Crystal record: Sn2Ge2TeSe3 (Pm)

This crystal was built from SnGeSe2 (Pmn21; itself made from GeSe by substitution) by replacing 25% of the Se by Te in an ordered pattern.

Method
Structure relaxed by rev-vdW-DF2 in the program VASP.

Computing times, on virtual CPUs of a shared server
Method | k-points | One run
rev-vdW-DF2 (VASP) | 9×3×8 | 3.8 min on 2 CPUs
One run is the wall time to compute the 8-atom cell from scratch, at fixed geometry with those k-points, plus any analysis of its bands, orbitals and charges, which differs between methods.

Spin-orbit coupling is left out of the properties listed below, though the crystal holds Te. In rev-vdW-DF2, the conduction edge lies off the points of symmetry and was only roughly located, which at times puts the electron mass 10% or more off. In rev-vdW-DF2, the valence edge lies off the points of symmetry and was only roughly located, which at times puts the hole mass 10% or more off.

Structure
data_Sn2Ge2TeSe3
_symmetry_space_group_name_H-M 'Pm'
_symmetry_Int_Tables_number 6
_cell_length_a 4.486
_cell_length_b 4.113
_cell_length_c 11.493
_cell_angle_alpha 90
_cell_angle_beta 90.02
_cell_angle_gamma 90
loop_
_atom_site_label
_atom_site_fract_x
_atom_site_fract_y
_atom_site_fract_z
Ge1 0.9234 0.5 0.1139
Ge2 0.3662 0 0.8677
Te1 0.5021 0 0.1059
Se1 0.518 0.5 0.3979
Se2 0.9975 0.5 0.8931
Se3 0.0143 0 0.6126
Sn1 0.091 0 0.3718
Sn2 0.5876 0.5 0.6372

Sn has 3 Se at 2.77 to 2.83 Å.

Properties
Property | rev-vdW-DF2
Band gap (eV) | 0.41
Formation energy (eV/atom) | −0.307
Volume per atom (Å³) | 26.51
Harmonic-mean electron mass (m_e) | 0.197
Harmonic-mean hole mass (m_e) | 0.32

In rev-vdW-DF2 the gap is indirect; the conduction edge is mainly Ge p and Sn p.